Relaxed structures: Pt2SSe2Te

In a sheet of Pt2SSe2Te, every Pt atom was replaced by Sn or Hf. Each began in the structure of Pt2SSe2Te, and the atoms and the in-plane lattice relaxed within its symmetry.

A sheet of Sn2SSe2Te, relaxed in PBE+D3(BJ) (VASP):
6
Lattice="-3.8371 0 0 1.9186 -3.3231 0 0 0 20.9117" pbc="T T F"
S 0 0 5.703
Sn 0 -2.215 7.133
Se -1.919 -1.108 8.739
Te 0 0 11.718
Sn 0 -2.215 13.624
Se -1.919 -1.108 15.224

A sheet of Hf2SSe2Te, relaxed in PBE+D3(BJ) (VASP):
6
Lattice="-3.7184 0 0 1.8592 -3.2202 0 0 0 20.9725" pbc="T T F"
S 0 0 5.749
Hf 0 -2.147 7.123
Se -1.859 -1.073 8.738
Te 0 0 11.779
Hf 0 -2.147 13.692
Se -1.859 -1.073 15.238

A sheet of Hf2SSe2Te, held on the lattice of Pt2SSe2Te, relaxed in PBE+D3(BJ) (VASP):
6
Lattice="-3.7725 0 0 1.8863 -3.2671 0 0 0 20.5207" pbc="T T F"
S 0 0 5.579
Hf 0 -2.178 6.926
Se -1.886 -1.089 8.518
Te 0 0 11.563
Hf 0 -2.178 13.449
Se -1.886 -1.089 14.968
